Orthorhombic VMoSiGe from first principles

This crystal was built from TiMoSiGe (Pmm2; itself made from TiSi by substitution) by replacing Ti by V.

We optimised the atoms and lattice with plane-wave PBEsol in our DFT code, keeping the symmetry. For comparison we relaxed it with the hybrid HSE06 (our DFT code) and the machine-learned potential PET-OMAD-S.

Computing times, on virtual CPUs of a shared AMD EPYC server
Method | k-points | One run
PBEsol (our DFT code) | 13×5×7 | 62 s on 1 CPU
r2SCAN (our DFT code) | 13×5×7 | 91 s on 1 CPU
OFR2 (VASP) | 13×5×7 | not given
HSE06 (our DFT code) | 11×4×6 | 78 s on 4 CPUs
PET-OMAD-S | n/a | under 1 s on 1 CPU
One run is the wall time to compute the 8-atom cell from scratch, at fixed geometry with those k-points, plus any analysis of its bands, orbitals and charges, which differs between methods.

The resistivity is only the part that phonons cause in a perfect, ordered crystal, by the Boltzmann equation with harmonic phonons and no thermal expansion. In tests, half of 74 compounds measured 1.1 to 2 times r2SCAN's value, or 1.2 to 2.1 times PBEsol's, in part from their defects. A quarter measured more, carbides often several times as much, and a few about a third less than was computed. The mean over directions is the inverse of the mean conductivity, and is near a polycrystal's value. HSE06 tends to make a metal's bands too wide and its moments too large, so a GGA is often nearer to measurement.

Property | Method and value
Formation energy (eV/atom) | PBEsol gives −0.235, HSE06 gives −0.175, PET-OMAD-S gives −0.234
Volume per atom (Å³) | PBEsol gives 14.27, HSE06 gives 14.37, PET-OMAD-S gives 14.32
Resistivity from phonons at 300 K (mean over directions), in μΩ cm | PBEsol gives 24.9
Bulk modulus (GPa) | PBEsol gives 186, PET-OMAD-S gives 171

It has no band gap in PBEsol, and the states at the Fermi level are mainly V d and Mo d. It has none in HSE06 either.

At 0 K, PBEsol finds no imaginary vibration in a supercell of 128 atoms.

The crystal is orthorhombic (Pmm2). Its primitive cell in POSCAR format:
VMoSiGe
1.0
2.9463 0 0
0 7.5388 0
0 0 5.1392
Si V Ge Mo
2 2 2 2
Direct
0.5 0.2521 0.1348
0.5 0.7479 0.1348
0 0.5 0.9734
0.5 0.5 0.4599
0 0.7442 0.6349
0 0.2558 0.6349
0.5 0 0.4635
0 0 0.97